Relaxed structures: Sc3C2Sb

One point defect at a time was put into Sc3C2Sb: Sc vacancy (3-fold site); Sb-on-Sc antisite (3-fold site); Sc-on-Sb antisite. The perfect cell has 36 atoms. Its lattice was held, and the atoms relaxed.

A neutral Sc vacancy (3-fold site) in Sc3C2Sb (P63/mmc), 36-atom cell, relaxed in r2SCAN:
{"group": "P31m", "cell": {"a": 5.817, "c": 20.339}, "sites": [["C", "1a", 0, 0, 0.0688], ["C", "1a", 0, 0, 0.4293], ["C", "2b", "1/3", "2/3", 0.0716], ["C", "2b", "1/3", "2/3", 0.4289], ["C", "3c", 0, 0.6368, 0.9323], ["C", "3c", 0, 0.665, 0.5705], ["Sb", "3c", 0, 0.2998, 0.7514], ["Sb", "3c", 0, 0.3453, 0.2497], ["Sc", "1a", 0, 0, 0.6231], ["Sc", "2b", "1/3", "2/3", 0.6244], ["Sc", "2b", "1/3", "2/3", 0.8715], ["Sc", "3c", 0, 0.3267, 0.9996], ["Sc", "3c", 0, 0.3338, 0.5001], ["Sc", "3c", 0, 0.6658, 0.1233], ["Sc", "3c", 0, 0.6674, 0.3765]]}

A neutral Sc vacancy (3-fold site) in Sc3C2Sb (P63/mmc), 36-atom cell, relaxed in PBEsol:
{"group": "P31m", "cell": {"a": 5.756, "c": 20.128}, "sites": [["C", "1a", 0, 0, 0.571], ["C", "1a", 0, 0, 0.9306], ["C", "2b", "1/3", "2/3", 0.5713], ["C", "2b", "1/3", "2/3", 0.9282], ["C", "3c", 0, 0.3336, 0.4301], ["C", "3c", 0, 0.3624, 0.0666], ["Sb", "3c", 0, 0.6592, 0.7503], ["Sb", "3c", 0, 0.6766, 0.2494], ["Sc", "1a", 0, 0, 0.376], ["Sc", "2b", "1/3", "2/3", 0.1278], ["Sc", "2b", "1/3", "2/3", 0.3759], ["Sc", "3c", 0, 0.3328, 0.6249], ["Sc", "3c", 0, 0.3339, 0.8754], ["Sc", "3c", 0, 0.6667, 0.5005], ["Sc", "3c", 0, 0.6733, 0.9999]]}

A neutral Sb-on-Sc antisite (3-fold site) in Sc3C2Sb (P63/mmc), 36-atom cell, relaxed in r2SCAN:
{"group": "P31m", "cell": {"a": 5.817, "c": 20.339}, "sites": [["C", "1a", 0, 0, 0.0702], ["C", "1a", 0, 0, 0.4277], ["C", "2b", "1/3", "2/3", 0.0716], ["C", "2b", "1/3", "2/3", 0.4276], ["C", "3c", 0, 0.6628, 0.931], ["C", "3c", 0, 0.6688, 0.5694], ["Sb", "1a", 0, 0, 0.8846], ["Sb", "3c", 0, 0.351, 0.2492], ["Sb", "3c", 0, 0.3813, 0.7493], ["Sc", "1a", 0, 0, 0.6224], ["Sc", "2b", "1/3", "2/3", 0.6207], ["Sc", "2b", "1/3", "2/3", 0.8756], ["Sc", "3c", 0, 0.3327, 0.4982], ["Sc", "3c", 0, 0.336, 0.004], ["Sc", "3c", 0, 0.6675, 0.3751], ["Sc", "3c", 0, 0.6685, 0.1253]]}

A neutral Sb-on-Sc antisite (3-fold site) in Sc3C2Sb (P63/mmc), 36-atom cell, relaxed in PBEsol:
{"group": "P31m", "cell": {"a": 5.756, "c": 20.128}, "sites": [["C", "1a", 0, 0, 0.5721], ["C", "1a", 0, 0, 0.9301], ["C", "2b", "1/3", "2/3", 0.5721], ["C", "2b", "1/3", "2/3", 0.9284], ["C", "3c", 0, 0.3312, 0.4308], ["C", "3c", 0, 0.3397, 0.0686], ["Sb", "1a", 0, 0, 0.1156], ["Sb", "3c", 0, 0.6336, 0.2511], ["Sb", "3c", 0, 0.6558, 0.7507], ["Sc", "1a", 0, 0, 0.3764], ["Sc", "2b", "1/3", "2/3", 0.1252], ["Sc", "2b", "1/3", "2/3", 0.3783], ["Sc", "3c", 0, 0.3315, 0.8742], ["Sc", "3c", 0, 0.3328, 0.6258], ["Sc", "3c", 0, 0.6637, 0.9964], ["Sc", "3c", 0, 0.6672, 0.5017]]}

A neutral Sc-on-Sb antisite in Sc3C2Sb (P63/mmc), 36-atom cell, relaxed in r2SCAN:
{"group": "P-62m", "cell": {"a": 5.817, "c": 20.339}, "sites": [["C", "6i", 0, 0.3308, 0.3203], ["C", "6i", 0, 0.6659, 0.1787], ["Sb", "1a", 0, 0, 0], ["Sb", "2c", "1/3", "2/3", 0], ["Sb", "2d", "1/3", "2/3", 0.5], ["Sc", "1b", 0, 0, 0.5], ["Sc", "2e", 0, 0, 0.2488], ["Sc", "4h", "1/3", "2/3", 0.2475], ["Sc", "6i", 0, 0.333, 0.1261], ["Sc", "6i", 0, 0.6562, 0.3709]]}

A neutral Sc-on-Sb antisite in Sc3C2Sb (P63/mmc), 36-atom cell, relaxed in PBEsol:
{"group": "P-62m", "cell": {"a": 5.756, "c": 20.128}, "sites": [["C", "6i", 0, 0.3338, 0.3213], ["C", "6i", 0, 0.6691, 0.1799], ["Sb", "1b", 0, 0, 0.5], ["Sb", "2c", "1/3", "2/3", 0], ["Sb", "2d", "1/3", "2/3", 0.5], ["Sc", "1a", 0, 0, 0], ["Sc", "2e", 0, 0, 0.2514], ["Sc", "4h", "1/3", "2/3", 0.2524], ["Sc", "6i", 0, 0.3433, 0.1279], ["Sc", "6i", 0, 0.6668, 0.3751]]}
